Crystal record: Ni4Sn2As2O13 (Imm2)

The starting structure is that of Pb4Ti2Sb2O13 (Imm2), with Pb replaced by Ni, Ti replaced by Sn, and Sb replaced by As.

VASP relaxed the atoms and the lattice in PBE+U, with PBE PAW potentials (O, Ni_pv, As, Sn_d), a 520 eV cutoff, Gaussian smearing of 0.05 eV, U = 6.2 eV on Ni d and 5×5×5 k-points along the computed cell's own vectors. r2SCAN was run once at that geometry, with no U, from the same starting spins. The spins are collinear and spin–orbit coupling is left out, so no moment has an orbital part. An atom's moment is the part within a sphere round it, so the atoms' moments needn't add up to the cell's. In a test, such moments on V to Ni lay typically 0.2 to 0.4 μB from measured ordered moments. In a test, a search of spin orders like the one below ended with antiparallel spins for three in four known antiferromagnets, and with parallel ones for seven in eight ferromagnets.

Computing times, on virtual CPUs of a shared server
Method | k-points | Work | Runs | Total CPU time
PBE+U (VASP) | 5×5×5 | 1 cell of 21 atoms, relaxed | 7 | 7.8 h
r2SCAN (VASP) | 5×5×5 | 1 cell of 21 atoms, fixed geometry | 1 | 3.9 h
A total includes any relaxation, mostly from another method's geometry, and further runs for band edges, spin states, other properties or references, whose cells and meshes can differ.

A machine-learned potential finds that the relaxed structure, once disturbed, distorts and gains about 14 meV per atom or more. The atoms moved far, or the cell changed much in shape, as it relaxed. So its bonds may not be those of the starting structure. The PBE+U formation energy is against the pure elements, each relaxed by the same method but with no U on Ni. It includes the fitted corrections of Wang et al. (2021) that the Materials Project uses: −0.687 eV for each O and −2.541 eV for each Ni. In a test on known compounds, such values lay typically 0.05 eV per atom from measured enthalpies, and over 0.18 in one case of ten. It doesn't show whether the crystal is stable against other compounds.

The crystal is orthorhombic (Imm2). Its 21-atom cell in JSON:
{"lattice_angstrom": [[-3.5018, 3.4406, 4.9137], [3.5018, -3.4406, 4.9137], [3.5018, 3.4406, -4.9137]], "species": ["O", "O", "O", "O", "O", "O", "O", "O", "O", "O", "O", "O", "O", "Ni", "Ni", "Ni", "Ni", "As", "As", "Sn", "Sn"], "fractional": [[0.472, 0.4403, 0.4268], [0.0135, 0.4403, 0.9682], [0.8189, 0.3189, 0.5], [0.0135, 0.0452, 0.5732], [0.472, 0.0452, 0.0318], [0.5056, 0.0056, 0.5], [0.0159, 0.0159, 0.0], [0.2352, 0.6924, 0.9234], [0.769, 0.6924, 0.4572], [0.7396, 0.7396, 0.0], [0.769, 0.3118, 0.0766], [0.2352, 0.3118, 0.5428], [0.4187, 0.4187, 0.0], [0.1175, 0.353, 0.2355], [0.1175, 0.882, 0.7645], [0.1232, 0.8991, 0.2242], [0.6749, 0.8991, 0.7758], [0.6188, 0.3703, 0.2485], [0.1218, 0.3703, 0.7515], [0.6242, 0.872, 0.2478], [0.6242, 0.3764, 0.7522]]}

Spin moments in μB, in the same order of atoms:
PBE+U: 0.03 0.03 0.00 −0.03 −0.03 0.00 0.00 0.00 −0.04 0.00 0.00 0.04 0.00 1.74 −1.74 1.79 −1.79 0.00 0.00 0.00 0.00
r2SCAN: 0.04 0.06 0.00 −0.04 −0.06 0.00 0.00 0.00 −0.07 0.00 0.00 0.07 0.00 1.60 −1.60 1.66 −1.66 0.00 0.00 0.00 0.00

Net spin moment of the 21-atom cell: PBE+U gives 0.00 μB, r2SCAN gives 0.00 μB
Formation energy: PBE+U gives −1.482 eV/atom
Volume: PBE+U gives 11.28 Å³ per atom

In PBE+U the state given has antiparallel spins that cancel, and a gap at the computed k-points. Its spins started with sizes of 3 μB on Ni. The crystal was first relaxed from a start with parallel spins, and two other patterns of signs were then tried at that geometry. The lower lay 3 meV per atom of Ni below the first state, so it was relaxed in its turn and is the one given. The first had parallel spins, with a net moment of 8.00 μB for this cell. So small a difference leaves the true order open. The relaxation kept the symmetry of the atoms and their starting spins. Any distortions of under 0.02 Å were then averaged out.